Relaxed structures: MoP

In MoP, one Mo atom in 18 was replaced by Sr, La or Lu. All runs used one cell of 36 atoms, in which the atoms and the lattice relaxed.

Sr substituting for Mo in MoP (P3m1), 1 in 18, relaxed in r2SCAN:
{"group": "R3m", "cell": {"a": 9.84, "c": 19.231}, "sites": [["Mo", "3a", 0, 0, 0.1666], ["Mo", "3a", 0, 0, 0.3321], ["Mo", "3a", 0, 0, 0.5008], ["Mo", "3a", 0, 0, 0.6675], ["Mo", "3a", 0, 0, 0.8324], ["Mo", "18c", 0.0009, 0.328, 0.5003], ["Mo", "18c", 0.0014, 0.3388, 0], ["P", "9b", 0.0955, 0.5478, 0.7557], ["P", "9b", 0.0958, 0.5479, 0.5766], ["P", "9b", 0.1085, 0.5543, 0.4165], ["P", "9b", 0.109, 0.218, 0.4161], ["P", "9b", 0.1107, 0.2214, 0.5857], ["P", "9b", 0.111, 0.2221, 0.2489], ["Sr", "3a", 0, 0, 0.9997]]}

Sr substituting for Mo in MoP (P3m1), 1 in 18, relaxed in PBEsol:
{"group": "R3m", "cell": {"a": 9.737, "c": 19.185}, "sites": [["Mo", "3a", 0, 0, 0.1665], ["Mo", "3a", 0, 0, 0.3323], ["Mo", "3a", 0, 0, 0.5008], ["Mo", "3a", 0, 0, 0.6675], ["Mo", "3a", 0, 0, 0.8325], ["Mo", "18c", 0.001, 0.3285, 0.5002], ["Mo", "18c", 0.0015, 0.3388, 0], ["P", "9b", 0.0967, 0.5484, 0.755], ["P", "9b", 0.0969, 0.5485, 0.5775], ["P", "9b", 0.1086, 0.5543, 0.4167], ["P", "9b", 0.1091, 0.2182, 0.4163], ["P", "9b", 0.1108, 0.2216, 0.5855], ["P", "9b", 0.111, 0.2219, 0.2488], ["Sr", "3a", 0, 0, 0.9997]]}

Sr substituting for Mo in MoP (P3m1), 1 in 18, relaxed in HSE06:
{"group": "R3m", "cell": {"a": 9.739, "c": 19.157}, "sites": [["Mo", "3a", 0, 0, 0.1663], ["Mo", "3a", 0, 0, 0.332], ["Mo", "3a", 0, 0, 0.5008], ["Mo", "3a", 0, 0, 0.6676], ["Mo", "3a", 0, 0, 0.8326], ["Mo", "18c", 0.001, 0.3279, 0.5003], ["Mo", "18c", 0.0014, 0.3384, 0], ["P", "9b", 0.0956, 0.5478, 0.7555], ["P", "9b", 0.0961, 0.5481, 0.5768], ["P", "9b", 0.1081, 0.5541, 0.4166], ["P", "9b", 0.1088, 0.2177, 0.416], ["P", "9b", 0.1107, 0.2213, 0.586], ["P", "9b", 0.111, 0.2221, 0.2487], ["Sr", "3a", 0, 0, 0.9997]]}

Sr substituting for Mo in MoP (P3m1), 1 in 18, relaxed in HISS:
{"group": "R3m", "cell": {"a": 9.698, "c": 19.09}, "sites": [["Mo", "3a", 0, 0, 0.1663], ["Mo", "3a", 0, 0, 0.3317], ["Mo", "3a", 0, 0, 0.5008], ["Mo", "3a", 0, 0, 0.6676], ["Mo", "3a", 0, 0, 0.8326], ["Mo", "18c", 0.0011, 0.3277, 0.5003], ["Mo", "18c", 0.0015, 0.3381, 0.0001], ["P", "9b", 0.0953, 0.5477, 0.7558], ["P", "9b", 0.0962, 0.5481, 0.5766], ["P", "9b", 0.1077, 0.5539, 0.4164], ["P", "9b", 0.1087, 0.2173, 0.4159], ["P", "9b", 0.1107, 0.2213, 0.5864], ["P", "9b", 0.1111, 0.5556, 0.9152], ["Sr", "3a", 0, 0, 0.9998]]}

La substituting for Mo in MoP (P3m1), 1 in 18, relaxed in r2SCAN:
{"group": "R3m", "cell": {"a": 9.853, "c": 19.271}, "sites": [["La", "3a", 0, 0, 0.9996], ["Mo", "3a", 0, 0, 0.1678], ["Mo", "3a", 0, 0, 0.3325], ["Mo", "3a", 0, 0, 0.5007], ["Mo", "3a", 0, 0, 0.6671], ["Mo", "3a", 0, 0, 0.8312], ["Mo", "18c", 0.0009, 0.3393, 0], ["Mo", "18c", 0.0011, 0.3279, 0.5003], ["P", "9b", 0.0938, 0.5469, 0.7555], ["P", "9b", 0.0943, 0.5471, 0.5769], ["P", "9b", 0.1091, 0.2182, 0.4163], ["P", "9b", 0.1092, 0.5546, 0.4167], ["P", "9b", 0.1104, 0.2208, 0.5856], ["P", "9b", 0.1111, 0.2221, 0.2488]]}

La substituting for Mo in MoP (P3m1), 1 in 18, relaxed in PBEsol:
{"group": "R3m", "cell": {"a": 9.75, "c": 19.227}, "sites": [["La", "3a", 0, 0, 0.9997], ["Mo", "3a", 0, 0, 0.1676], ["Mo", "3a", 0, 0, 0.3325], ["Mo", "3a", 0, 0, 0.5007], ["Mo", "3a", 0, 0, 0.6672], ["Mo", "3a", 0, 0, 0.8315], ["Mo", "18c", 0.0011, 0.3394, 0], ["Mo", "18c", 0.0012, 0.3283, 0.5002], ["P", "9b", 0.0947, 0.5474, 0.7549], ["P", "9b", 0.0951, 0.5476, 0.5776], ["P", "9b", 0.1092, 0.2183, 0.4164], ["P", "9b", 0.1092, 0.5546, 0.4168], ["P", "9b", 0.1105, 0.221, 0.5854], ["P", "9b", 0.111, 0.222, 0.2487]]}

La substituting for Mo in MoP (P3m1), 1 in 18, relaxed in HSE06:
{"group": "R3m", "cell": {"a": 9.755, "c": 19.196}, "sites": [["La", "3a", 0, 0, 0.9997], ["Mo", "3a", 0, 0, 0.1672], ["Mo", "3a", 0, 0, 0.3322], ["Mo", "3a", 0, 0, 0.5006], ["Mo", "3a", 0, 0, 0.6673], ["Mo", "3a", 0, 0, 0.8317], ["Mo", "18c", 0.001, 0.3389, 0], ["Mo", "18c", 0.0011, 0.3276, 0.5003], ["P", "9b", 0.0933, 0.5466, 0.7553], ["P", "9b", 0.0939, 0.547, 0.5769], ["P", "9b", 0.1088, 0.5544, 0.4169], ["P", "9b", 0.1089, 0.2178, 0.4161], ["P", "9b", 0.1103, 0.2206, 0.586], ["P", "9b", 0.111, 0.2221, 0.2486]]}

La substituting for Mo in MoP (P3m1), 1 in 18, relaxed in HISS:
{"group": "R3m", "cell": {"a": 9.716, "c": 19.129}, "sites": [["La", "3a", 0, 0, 0.9997], ["Mo", "3a", 0, 0, 0.1671], ["Mo", "3a", 0, 0, 0.332], ["Mo", "3a", 0, 0, 0.5006], ["Mo", "3a", 0, 0, 0.6674], ["Mo", "3a", 0, 0, 0.8317], ["Mo", "18c", 0.0011, 0.3386, 0], ["Mo", "18c", 0.0012, 0.3272, 0.5003], ["P", "9b", 0.0927, 0.5463, 0.7556], ["P", "9b", 0.0937, 0.5468, 0.5766], ["P", "9b", 0.1085, 0.5542, 0.4168], ["P", "9b", 0.1087, 0.2174, 0.416], ["P", "9b", 0.1103, 0.2206, 0.5864], ["P", "9b", 0.1111, 0.2222, 0.2484]]}

Lu substituting for Mo in MoP (P3m1), 1 in 18, relaxed in r2SCAN:
{"group": "R3m", "cell": {"a": 9.777, "c": 19.169}, "sites": [["Lu", "3a", 0, 0, 0], ["Mo", "3a", 0, 0, 0.1663], ["Mo", "3a", 0, 0, 0.3326], ["Mo", "3a", 0, 0, 0.5004], ["Mo", "3a", 0, 0, 0.6671], ["Mo", "3a", 0, 0, 0.8332], ["Mo", "18c", 0.0004, 0.3355, 0], ["Mo", "18c", 0.0007, 0.3305, 0.5001], ["P", "9b", 0.102, 0.551, 0.7532], ["P", "9b", 0.1026, 0.5513, 0.5798], ["P", "9b", 0.1095, 0.5547, 0.4167], ["P", "9b", 0.1099, 0.2199, 0.4164], ["P", "9b", 0.1109, 0.2217, 0.5847], ["P", "9b", 0.1111, 0.5555, 0.9159]]}

Lu substituting for Mo in MoP (P3m1), 1 in 18, relaxed in PBEsol:
{"group": "R3m", "cell": {"a": 9.68, "c": 19.132}, "sites": [["Lu", "3a", 0, 0, 0], ["Mo", "3a", 0, 0, 0.1664], ["Mo", "3a", 0, 0, 0.3328], ["Mo", "3a", 0, 0, 0.5004], ["Mo", "3a", 0, 0, 0.6671], ["Mo", "3a", 0, 0, 0.833], ["Mo", "18c", 0.0006, 0.3357, 0], ["Mo", "18c", 0.0007, 0.3308, 0.5001], ["P", "9b", 0.103, 0.5515, 0.7528], ["P", "9b", 0.1035, 0.5517, 0.5802], ["P", "9b", 0.1095, 0.5547, 0.4167], ["P", "9b", 0.11, 0.2201, 0.4165], ["P", "9b", 0.111, 0.2219, 0.5845], ["P", "9b", 0.1111, 0.2222, 0.2493]]}

Lu substituting for Mo in MoP (P3m1), 1 in 18, relaxed in HSE06:
{"group": "R3m", "cell": {"a": 9.686, "c": 19.105}, "sites": [["Lu", "3a", 0, 0, 0.0001], ["Mo", "3a", 0, 0, 0.166], ["Mo", "3a", 0, 0, 0.3324], ["Mo", "3a", 0, 0, 0.5004], ["Mo", "3a", 0, 0, 0.6672], ["Mo", "3a", 0, 0, 0.8334], ["Mo", "18c", 0.0005, 0.3356, 0], ["Mo", "18c", 0.0009, 0.3301, 0.5001], ["P", "9b", 0.1008, 0.5504, 0.7534], ["P", "9b", 0.1017, 0.5508, 0.5795], ["P", "9b", 0.1092, 0.5546, 0.4167], ["P", "9b", 0.1097, 0.2194, 0.4163], ["P", "9b", 0.1108, 0.2217, 0.585], ["P", "9b", 0.1111, 0.2222, 0.249]]}

Lu substituting for Mo in MoP (P3m1), 1 in 18, relaxed in HISS:
{"group": "R3m", "cell": {"a": 9.643, "c": 19.039}, "sites": [["Lu", "3a", 0, 0, 0.0001], ["Mo", "3a", 0, 0, 0.1659], ["Mo", "3a", 0, 0, 0.3323], ["Mo", "3a", 0, 0, 0.5004], ["Mo", "3a", 0, 0, 0.6673], ["Mo", "3a", 0, 0, 0.8334], ["Mo", "18c", 0.0007, 0.3354, 0], ["Mo", "18c", 0.0009, 0.3299, 0.5002], ["P", "9b", 0.1005, 0.5502, 0.7536], ["P", "9b", 0.1017, 0.5508, 0.5793], ["P", "9b", 0.1089, 0.5545, 0.4166], ["P", "9b", 0.1096, 0.2191, 0.4162], ["P", "9b", 0.1108, 0.2217, 0.5853], ["P", "9b", 0.1111, 0.5555, 0.9156]]}
